Relaxed structures: YH3O3

Films of YH3O3 with (0001) faces were cut to different thicknesses. Each has the bulk's composition, and bare surfaces. The in-plane lattice was held at the bulk's, and all atoms relaxed.

The (0001) surface of YH3O3 (P63/m), 3.5 Å film, relaxed in HSE06 (VASP):
14
Lattice="6.2947 0 0 -3.1473 5.4513 0 0 0 14.7436" pbc="T T F"
H -1.041 1.813 5.362
H 2.098 3.643 5.362
H -1.057 5.446 5.362
O -1.321 2.291 6.142
O 1.824 3.162 6.142
O -0.503 5.45 6.142
Y 3.147 1.817 7.369
Y 0 3.634 7.375
O 3.65 0.002 8.601
O 1.324 2.29 8.601
O 4.468 3.16 8.601
H 4.204 0.005 9.382
H 1.05 1.808 9.382
H 4.188 3.638 9.382

The (0001) surface of YH3O3 (P63/m), 3.5 Å film, relaxed in PBEsol (VASP):
14
Lattice="6.2272 0 0 -3.1136 5.3929 0 0 0 14.7436" pbc="T T F"
H -1.024 1.802 5.342
H 2.065 3.605 5.342
H -1.041 5.379 5.342
O -1.316 2.287 6.128
O 1.791 3.11 6.128
O -0.475 5.389 6.128
Y 3.114 1.798 7.364
Y 0 3.595 7.379
O 3.589 0.004 8.615
O 1.323 2.283 8.615
O 4.43 3.106 8.615
H 4.154 0.014 9.402
H 1.048 1.788 9.402
H 4.138 3.591 9.402

The (0001) surface of YH3O3 (P63/m), 3.5 Å film, relaxed in r2SCAN (VASP):
14
Lattice="6.2684 0 0 -3.1342 5.4286 0 0 0 14.7436" pbc="T T F"
H -1.013 1.777 5.36
H 2.102 3.662 5.36
H -1.088 5.418 5.36
O -1.301 2.26 6.138
O 1.827 3.172 6.138
O -0.526 5.425 6.138
Y 3.134 1.81 7.365
Y 0 3.619 7.378
O 3.66 0.003 8.606
O 1.307 2.257 8.606
O 4.435 3.168 8.606
H 4.223 0.011 9.384
H 1.032 1.766 9.384
H 4.148 3.651 9.384

The (0001) surface of YH3O3 (P63/m), 5.2 Å film, relaxed in HSE06 (VASP):
21
Lattice="6.2947 0 0 -3.1473 5.4513 0 0 0 16.4873" pbc="T T F"
H -0.236 2.17 5.79
H 1.386 4.162 5.79
H -1.15 4.571 5.79
O -1.029 2.323 6.309
O 1.65 3.399 6.309
O -0.621 5.181 6.309
Y 3.147 1.817 6.614
O 4.098 0.448 8.244
H 5.044 0.617 8.244
H 1.16 0.775 8.244
O 1.486 1.678 8.244
O 3.858 3.325 8.244
Y 0 3.634 8.244
H 3.238 4.059 8.244
Y 3.147 1.817 9.874
O -1.029 2.323 10.178
O 1.65 3.399 10.178
O -0.621 5.181 10.178
H -0.236 2.17 10.698
H 1.386 4.162 10.698
H -1.15 4.571 10.698

The (0001) surface of YH3O3 (P63/m), 5.2 Å film, relaxed in PBEsol (VASP):
21
Lattice="6.2272 0 0 -3.1136 5.3929 0 0 0 16.4873" pbc="T T F"
H -0.154 2.24 5.856
H 1.251 4.14 5.856
H -1.097 4.406 5.856
O -1.013 2.344 6.312
O 1.59 3.344 6.312
O -0.577 5.098 6.312
Y 3.114 1.798 6.612
O 4.093 0.457 8.244
H 1.173 0.688 8.244
H 5.045 0.672 8.244
O 1.463 1.62 8.244
O 3.785 3.316 8.244
Y 0 3.595 8.244
H 3.123 4.033 8.244
Y 3.114 1.798 9.876
O -1.013 2.344 10.176
O 1.59 3.344 10.176
O -0.577 5.098 10.176
H -0.154 2.24 10.631
H 1.251 4.14 10.631
H -1.097 4.406 10.631

The (0001) surface of YH3O3 (P63/m), 5.2 Å film, relaxed in r2SCAN (VASP):
21
Lattice="6.2684 0 0 -3.1342 5.4286 0 0 0 16.4873" pbc="T T F"
H -0.197 2.176 5.807
H 1.348 4.171 5.807
H -1.152 4.511 5.807
O -1.008 2.309 6.309
O 1.639 3.401 6.309
O -0.631 5.147 6.309
Y 3.134 1.81 6.606
O 4.097 0.445 8.244
H 5.044 0.623 8.244
H 1.152 0.749 8.244
O 1.471 1.659 8.244
O 3.835 3.325 8.244
Y 0 3.619 8.244
H 3.207 4.057 8.244
Y 3.134 1.81 9.881
O -1.008 2.309 10.178
O 1.639 3.401 10.178
O -0.631 5.147 10.178
H -0.197 2.176 10.68
H 1.348 4.171 10.68
H -1.152 4.511 10.68

The (0001) surface of YH3O3 (P63/m), 7.0 Å film, relaxed in HSE06 (VASP):
28
Lattice="6.2947 0 0 -3.1473 5.4513 0 0 0 18.2309" pbc="T T F"
H -0.315 2.063 5.694
H 1.519 4.147 5.694
H -1.204 4.693 5.694
O -1.033 2.284 6.29
O 1.686 3.415 6.29
O -0.653 5.204 6.29
Y 3.147 1.817 6.76
Y 0 3.634 8.023
H 4.992 0.681 8.247
H 1.241 0.788 8.247
H 3.209 3.982 8.247
O 4.063 0.45 8.343
O 1.505 1.708 8.343
O 3.874 3.294 8.343
O -0.726 2.157 9.888
O 1.642 3.744 9.888
O -0.916 5.002 9.888
H -0.062 1.469 9.984
H 1.906 4.664 9.984
H -1.844 4.77 9.984
Y 3.147 1.817 10.208
Y 0 3.634 11.471
O 3.8 0.247 11.941
O 1.461 2.037 11.941
O 4.18 3.167 11.941
H 4.351 0.758 12.537
H 1.629 1.304 12.537
H 3.463 3.389 12.537

The (0001) surface of YH3O3 (P63/m), 7.0 Å film, relaxed in PBEsol (VASP):
28
Lattice="6.2272 0 0 -3.1136 5.3929 0 0 0 18.2309" pbc="T T F"
H -0.234 2.102 5.748
H 1.41 4.14 5.748
H -1.177 4.544 5.748
O -1.016 2.283 6.298
O 1.645 3.371 6.298
O -0.629 5.132 6.298
Y 3.114 1.798 6.751
Y 0 3.595 8.053
H 1.263 0.726 8.269
H 4.967 0.731 8.269
H 3.111 3.936 8.269
O 4.034 0.448 8.352
O 1.485 1.675 8.352
O 3.822 3.269 8.352
O -0.708 2.124 9.879
O 1.629 3.718 9.879
O -0.92 4.944 9.879
H 0.003 1.457 9.962
H -1.854 4.662 9.962
H 1.851 4.667 9.962
Y 3.114 1.798 10.178
Y 0 3.595 11.48
O 3.742 0.261 11.933
O 1.469 2.021 11.933
O 4.13 3.11 11.933
H 4.29 0.849 12.483
H 1.703 1.253 12.483
H 3.347 3.291 12.483

The (0001) surface of YH3O3 (P63/m), 7.0 Å film, relaxed in r2SCAN (VASP):
28
Lattice="6.2684 0 0 -3.1342 5.4286 0 0 0 18.2309" pbc="T T F"
H -0.271 2.051 5.703
H 1.493 4.168 5.703
H -1.222 4.638 5.703
O -1.008 2.256 6.286
O 1.684 3.427 6.286
O -0.676 5.174 6.286
Y 3.134 1.81 6.74
Y 0 3.619 8.032
H 4.985 0.671 8.231
H 1.223 0.776 8.231
H 3.195 3.982 8.231
O 4.053 0.442 8.334
O 1.49 1.698 8.334
O 3.859 3.289 8.334
O -0.725 2.14 9.897
O 1.644 3.731 9.897
O -0.919 4.987 9.897
H -0.06 1.447 10
H 1.912 4.653 10
H -1.851 4.758 10
Y 3.134 1.81 10.199
Y 0 3.619 11.491
O 3.81 0.255 11.945
O 1.45 2.001 11.945
O 4.142 3.172 11.945
H 4.357 0.791 12.528
H 1.641 1.26 12.528
H 3.405 3.377 12.528
